Relaxed structures from a DFT study of Nb on Zr's site in ZrO2 (P42/nmc)

They can include metastable forms and reference structures, such as a clean host or a free molecule. Learned potentials proposed many of the starting structures, and made any amorphous part.

A periodic cell (NbO40Zr19, net moment 1 μB), relaxed in DD-RSH-CAM:
60
Lattice="3.6008 7.2017 -5.2272 3.6008 7.2017 5.2272 7.2017 -3.6008 -5.2272" pbc="T T T"
O 9.905 2.728 -8.142
O 8.105 4.498 -7.543
Zr 6.311 4.504 -6.548
Zr 9.926 4.5 -6.527
O 6.307 2.722 -5.527
O 9.907 2.686 -5.527
O 6.309 6.294 -5.53
O 9.896 6.325 -5.528
O 13.489 9.92 -5.523
O 8.077 0.908 -4.935
O 4.468 4.509 -4.932
O 8.136 4.5 -4.935
O 8.073 8.113 -4.922
O 11.764 8.084 -4.931
Zr 8.116 -0.886 -3.942
Zr 4.493 2.698 -3.941
Zr 8.106 2.704 -3.905
Zr 4.515 6.304 -3.907
Zr 8.092 6.291 -3.943
Zr 11.682 6.304 -3.904
Zr 8.094 9.906 -3.902
Zr 11.707 9.905 -3.929
O 6.331 -0.954 -2.907
O 2.699 2.678 -2.925
O 6.295 2.731 -2.915
O 9.915 2.673 -2.915
O 6.328 6.232 -2.913
O 9.876 6.364 -2.908
O 9.909 9.881 -2.915
O 6.281 9.975 -2.915
O 4.521 0.896 -2.315
O 8.089 0.924 -2.318
O 4.492 4.498 -2.319
O 8.125 4.485 -2.318
O 4.56 8.024 -2.29
O 11.707 8.111 -2.316
O 8.05 8.186 -2.293
O 8.121 11.71 -2.319
Zr 2.702 0.901 -1.313
Zr 6.31 0.916 -1.303
Zr 2.699 4.507 -1.323
Zr 6.301 4.517 -1.313
Zr 9.904 4.492 -1.303
Nb 6.305 8.108 -1.306
Zr 9.886 8.112 -1.3
Zr 6.313 11.698 -1.313
O 2.702 2.714 -0.305
O 6.326 2.69 -0.296
O 9.92 6.286 -0.301
O 6.226 6.359 -0.326
O 6.385 9.852 -0.329
O 0.934 0.899 0.309
O 4.541 4.5 0.293
O 8.051 4.527 0.296
O 4.431 8.13 0.301
O 8.178 8.08 0.299
Zr 4.519 6.31 1.289
Zr 8.128 6.306 1.322
O 6.312 6.33 2.303
O 4.488 8.117 2.913

A periodic cell (NbO40Zr19, charge -1, net moment 2 μB), relaxed in DD-RSH-CAM:
60
Lattice="3.6008 7.2017 -5.2272 3.6008 7.2017 5.2272 7.2017 -3.6008 -5.2272" pbc="T T T"
O 9.898 2.676 -8.149
O 8.114 4.504 -7.538
Zr 9.938 4.505 -6.554
Zr 6.322 4.505 -6.52
O 9.896 6.312 -5.559
O 6.32 2.7 -5.544
O 9.889 2.698 -5.544
O 6.312 6.309 -5.502
O 13.51 9.891 -5.534
O 8.093 8.108 -4.967
O 8.114 0.89 -4.913
O 4.524 4.507 -4.904
O 8.092 4.508 -4.913
O 11.682 8.106 -4.924
Zr 8.107 -0.923 -3.915
Zr 4.482 2.697 -3.93
Zr 8.104 2.699 -3.922
Zr 4.511 6.32 -3.902
Zr 8.101 6.321 -3.915
Zr 11.724 6.292 -3.943
Zr 8.096 9.881 -3.902
Zr 11.704 9.9 -3.923
O 6.297 -0.88 -2.94
O 2.695 2.689 -2.878
O 6.295 2.689 -2.931
O 9.913 2.711 -2.932
O 6.305 6.242 -2.879
O 9.911 6.277 -2.94
O 9.91 9.923 -2.921
O 6.302 9.958 -2.879
O 4.468 8.099 -2.412
O 8.14 8.101 -2.412
O 4.494 0.907 -2.343
O 8.103 0.916 -2.3
O 4.49 4.491 -2.287
O 8.105 4.483 -2.301
O 11.695 8.095 -2.311
O 8.117 11.71 -2.286
Zr 2.704 0.899 -1.308
Zr 6.298 0.916 -1.324
Zr 2.685 4.494 -1.292
Zr 6.298 4.532 -1.291
Zr 9.911 4.481 -1.325
Nb 6.304 8.1 -1.309
Zr 9.872 8.095 -1.326
Zr 6.309 11.668 -1.291
O 2.694 2.689 -0.275
O 6.3 2.708 -0.307
O 9.914 6.287 -0.331
O 6.305 6.264 -0.206
O 6.304 9.936 -0.205
O 0.911 0.892 0.26
O 4.481 4.492 0.323
O 8.126 4.494 0.303
O 4.446 8.099 0.261
O 8.162 8.102 0.261
Zr 4.524 6.302 1.297
Zr 8.085 6.307 1.284
O 6.311 6.31 2.35
O 4.514 8.092 2.884

A periodic cell (NbO40Zr19, atomic moments summing to 0.9 μB), relaxed in r2SCAN:
60
Lattice="3.6008 7.2017 -5.2272 3.6008 7.2017 5.2272 7.2017 -3.6008 -5.2272" pbc="T T T"
O 9.928 2.756 -8.109
O 8.087 4.475 -7.573
Zr 6.315 4.494 -6.534
Zr 9.916 4.505 -6.528
O 6.323 2.714 -5.497
O 9.889 2.678 -5.497
O 6.298 6.282 -5.496
O 9.901 6.314 -5.496
O 13.5 9.902 -5.497
O 8.075 0.889 -4.956
O 4.445 4.471 -4.958
O 8.131 4.504 -4.954
O 11.732 8.097 -4.951
O 8.083 8.106 -4.94
Zr 8.111 -0.914 -3.904
Zr 4.518 2.688 -3.9
Zr 8.105 2.697 -3.933
Zr 4.503 6.272 -3.932
Zr 8.099 6.304 -3.907
Zr 11.705 6.288 -3.93
Zr 8.105 9.927 -3.934
Zr 11.705 9.9 -3.915
O 6.302 -0.941 -2.883
O 2.701 2.668 -2.895
O 6.308 2.726 -2.88
O 9.905 2.669 -2.88
O 6.281 6.235 -2.881
O 9.908 6.336 -2.883
O 9.884 9.837 -2.882
O 6.33 9.962 -2.885
O 4.518 0.899 -2.336
O 8.088 0.897 -2.342
O 4.486 4.483 -2.337
O 8.123 4.495 -2.343
O 8.048 8.02 -2.308
O 11.725 8.114 -2.346
O 4.563 8.174 -2.315
O 8.126 11.709 -2.336
Zr 2.705 0.895 -1.303
Zr 6.31 0.903 -1.296
Zr 2.696 4.501 -1.309
Zr 6.313 4.515 -1.314
Zr 9.903 4.49 -1.295
Nb 6.308 8.098 -1.305
Zr 9.903 8.09 -1.298
Zr 6.298 11.681 -1.314
O 2.714 2.712 -0.273
O 6.312 2.693 -0.269
O 9.909 6.279 -0.269
O 6.388 6.356 -0.295
O 6.226 9.839 -0.299
O 0.927 0.889 0.283
O 4.565 4.525 0.27
O 8.077 4.499 0.276
O 4.439 8.077 0.267
O 8.165 8.121 0.27
Zr 4.489 6.31 1.323
Zr 8.102 6.309 1.297
O 6.306 6.328 2.335
O 4.492 8.096 2.889
